Relaxed structures: Sc4Rh7Ge6

In Sc4Rh7Ge6, one Sc atom in 8 was replaced by Mg, Nb or Hf. All runs used one cell of 34 atoms, in which the atoms and the lattice relaxed.

Sc4Rh7Ge6 (Im-3m), relaxed in r2SCAN+D3(BJ)+SOC:
{"group": "Im-3m", "cell": {"a": 8.081}, "sites": [["Ge", "12e", 0, 0, 0.3144], ["Rh", "2a", 0, 0, 0], ["Rh", "12d", 0, 0.25, 0.5], ["Sc", "8c", 0.25, 0.25, 0.25]]}

Sc4Rh7Ge6 (Im-3m), relaxed in HISS:
{"group": "Im-3m", "cell": {"a": 8.074}, "sites": [["Ge", "12e", 0, 0, 0.3159], ["Rh", "2a", 0, 0, 0], ["Rh", "12d", 0, 0.25, 0.5], ["Sc", "8c", 0.25, 0.25, 0.25]]}

Mg substituting for Sc in Sc4Rh7Ge6 (Im-3m), 1 in 8, relaxed in r2SCAN:
{"group": "R-3m", "cell": {"a": 11.447, "c": 14.128}, "sites": [["Ge", "18h", 0.1039, 0.2078, 0.6454], ["Ge", "18h", 0.1054, 0.2107, 0.1436], ["Mg", "3b", 0, 0, 0.5], ["Rh", "6c", 0, 0, 0.2461], ["Rh", "18f", 0, 0.2508, 0], ["Rh", "18g", 0, 0.249, 0.5], ["Sc", "3a", 0, 0, 0], ["Sc", "9d", 0, 0.5, 0.5], ["Sc", "9e", 0, 0.5, 0]]}

Mg substituting for Sc in Sc4Rh7Ge6 (Im-3m), 1 in 8, relaxed in PBEsol:
{"group": "R-3m", "cell": {"a": 11.38, "c": 14.045}, "sites": [["Ge", "18h", 0.1035, 0.207, 0.646], ["Ge", "18h", 0.1049, 0.2098, 0.1441], ["Mg", "3b", 0, 0, 0.5], ["Rh", "6c", 0, 0, 0.2462], ["Rh", "18f", 0, 0.2508, 0], ["Rh", "18g", 0, 0.249, 0.5], ["Sc", "3a", 0, 0, 0], ["Sc", "9d", 0, 0.5, 0.5], ["Sc", "9e", 0, 0.5, 0]]}

Mg substituting for Sc in Sc4Rh7Ge6 (Im-3m), 1 in 8, relaxed in r2SCAN+D3(BJ)+SOC:
{"group": "R-3m", "cell": {"a": 11.388, "c": 14.055}, "sites": [["Ge", "18h", 0.1036, 0.2072, 0.6456], ["Ge", "18h", 0.1051, 0.2103, 0.1439], ["Mg", "3b", 0, 0, 0.5], ["Rh", "6c", 0, 0, 0.2462], ["Rh", "18f", 0, 0.2509, 0], ["Rh", "18g", 0, 0.2488, 0.5], ["Sc", "3a", 0, 0, 0], ["Sc", "9d", 0, 0.5, 0.5], ["Sc", "9e", 0, 0.5, 0]]}

Mg substituting for Sc in Sc4Rh7Ge6 (Im-3m), 1 in 8, relaxed in HSE06:
{"group": "R-3m", "cell": {"a": 11.414, "c": 14.091}, "sites": [["Ge", "18h", 0.1038, 0.2076, 0.6453], ["Ge", "18h", 0.1054, 0.2107, 0.1434], ["Mg", "3b", 0, 0, 0.5], ["Rh", "6c", 0, 0, 0.2459], ["Rh", "18f", 0, 0.2509, 0], ["Rh", "18g", 0, 0.2491, 0.5], ["Sc", "3a", 0, 0, 0], ["Sc", "9d", 0, 0.5, 0.5], ["Sc", "9e", 0, 0.5, 0]]}

Nb substituting for Sc in Sc4Rh7Ge6 (Im-3m), 1 in 8, relaxed in r2SCAN:
{"group": "R-3m", "cell": {"a": 11.474, "c": 14.027}, "sites": [["Ge", "18h", 0.1044, 0.2088, 0.6446], ["Ge", "18h", 0.1056, 0.2112, 0.1454], ["Nb", "3b", 0, 0, 0.5], ["Rh", "6c", 0, 0, 0.252], ["Rh", "18f", 0, 0.2508, 0], ["Rh", "18g", 0, 0.2473, 0.5], ["Sc", "3a", 0, 0, 0], ["Sc", "9d", 0, 0.5, 0.5], ["Sc", "9e", 0, 0.5, 0]]}

Nb substituting for Sc in Sc4Rh7Ge6 (Im-3m), 1 in 8, relaxed in PBEsol:
{"group": "R-3m", "cell": {"a": 11.406, "c": 13.94}, "sites": [["Ge", "18h", 0.1039, 0.2079, 0.645], ["Ge", "18h", 0.105, 0.21, 0.1459], ["Nb", "3b", 0, 0, 0.5], ["Rh", "6c", 0, 0, 0.2518], ["Rh", "18f", 0, 0.2506, 0], ["Rh", "18g", 0, 0.2475, 0.5], ["Sc", "3a", 0, 0, 0], ["Sc", "9d", 0, 0.5, 0.5], ["Sc", "9e", 0, 0.5, 0]]}

Nb substituting for Sc in Sc4Rh7Ge6 (Im-3m), 1 in 8, relaxed in r2SCAN+D3(BJ)+SOC:
{"group": "R-3m", "cell": {"a": 11.416, "c": 13.953}, "sites": [["Ge", "18h", 0.1042, 0.2084, 0.645], ["Ge", "18h", 0.1053, 0.2105, 0.1457], ["Nb", "3b", 0, 0, 0.5], ["Rh", "6c", 0, 0, 0.2518], ["Rh", "18f", 0, 0.2507, 0], ["Rh", "18g", 0, 0.2474, 0.5], ["Sc", "3a", 0, 0, 0], ["Sc", "9d", 0, 0.5, 0.5], ["Sc", "9e", 0, 0.5, 0]]}

Nb substituting for Sc in Sc4Rh7Ge6 (Im-3m), 1 in 8, relaxed in HSE06:
{"group": "R-3m", "cell": {"a": 11.439, "c": 13.983}, "sites": [["Ge", "18h", 0.1045, 0.209, 0.6446], ["Ge", "18h", 0.1058, 0.2116, 0.1454], ["Nb", "3b", 0, 0, 0.5], ["Rh", "6c", 0, 0, 0.2521], ["Rh", "18f", 0, 0.2509, 0], ["Rh", "18g", 0, 0.2469, 0.5], ["Sc", "3a", 0, 0, 0], ["Sc", "9d", 0, 0.5, 0.5], ["Sc", "9e", 0, 0.5, 0]]}

Hf substituting for Sc in Sc4Rh7Ge6 (Im-3m), 1 in 8, relaxed in r2SCAN:
{"group": "R-3m", "cell": {"a": 11.489, "c": 14.057}, "sites": [["Ge", "18h", 0.1052, 0.2104, 0.6455], ["Ge", "18h", 0.1052, 0.2105, 0.1451], ["Hf", "3b", 0, 0, 0.5], ["Rh", "6c", 0, 0, 0.2511], ["Rh", "18f", 0, 0.2503, 0], ["Rh", "18g", 0, 0.2487, 0.5], ["Sc", "3a", 0, 0, 0], ["Sc", "9d", 0, 0.5, 0.5], ["Sc", "9e", 0, 0.5, 0]]}

Hf substituting for Sc in Sc4Rh7Ge6 (Im-3m), 1 in 8, relaxed in PBEsol:
{"group": "R-3m", "cell": {"a": 11.422, "c": 13.971}, "sites": [["Ge", "18h", 0.1047, 0.2094, 0.1457], ["Ge", "18h", 0.1049, 0.2097, 0.6461], ["Hf", "3b", 0, 0, 0.5], ["Rh", "6c", 0, 0, 0.2511], ["Rh", "18f", 0, 0.2502, 0], ["Rh", "18g", 0, 0.2489, 0.5], ["Sc", "3a", 0, 0, 0], ["Sc", "9d", 0, 0.5, 0.5], ["Sc", "9e", 0, 0.5, 0]]}

Hf substituting for Sc in Sc4Rh7Ge6 (Im-3m), 1 in 8, relaxed in r2SCAN+D3(BJ)+SOC:
{"group": "R-3m", "cell": {"a": 11.431, "c": 13.984}, "sites": [["Ge", "18h", 0.1049, 0.2099, 0.1454], ["Ge", "18h", 0.105, 0.21, 0.6458], ["Hf", "3b", 0, 0, 0.5], ["Rh", "6c", 0, 0, 0.2511], ["Rh", "18f", 0, 0.2502, 0], ["Rh", "18g", 0, 0.2488, 0.5], ["Sc", "3a", 0, 0, 0], ["Sc", "9d", 0, 0.5, 0.5], ["Sc", "9e", 0, 0.5, 0]]}

Hf substituting for Sc in Sc4Rh7Ge6 (Im-3m), 1 in 8, relaxed in HISS:
{"group": "R-3m", "cell": {"a": 11.421, "c": 13.973}, "sites": [["Ge", "18h", 0.1055, 0.2109, 0.145], ["Ge", "18h", 0.1055, 0.2111, 0.6453], ["Hf", "3b", 0, 0, 0.5], ["Rh", "6c", 0, 0, 0.2513], ["Rh", "18f", 0, 0.2503, 0], ["Rh", "18g", 0, 0.2488, 0.5], ["Sc", "3a", 0, 0, 0], ["Sc", "9d", 0, 0.5, 0.5], ["Sc", "9e", 0, 0.5, 0]]}

Hf substituting for Sc in Sc4Rh7Ge6 (Im-3m), 1 in 8, relaxed in HSE06:
{"group": "R-3m", "cell": {"a": 11.459, "c": 14.018}, "sites": [["Ge", "18h", 0.1053, 0.2106, 0.1451], ["Ge", "18h", 0.1054, 0.2108, 0.6455], ["Hf", "3b", 0, 0, 0.5], ["Rh", "6c", 0, 0, 0.2513], ["Rh", "18f", 0, 0.2502, 0], ["Rh", "18g", 0, 0.2487, 0.5], ["Sc", "3a", 0, 0, 0], ["Sc", "9d", 0, 0.5, 0.5], ["Sc", "9e", 0, 0.5, 0]]}
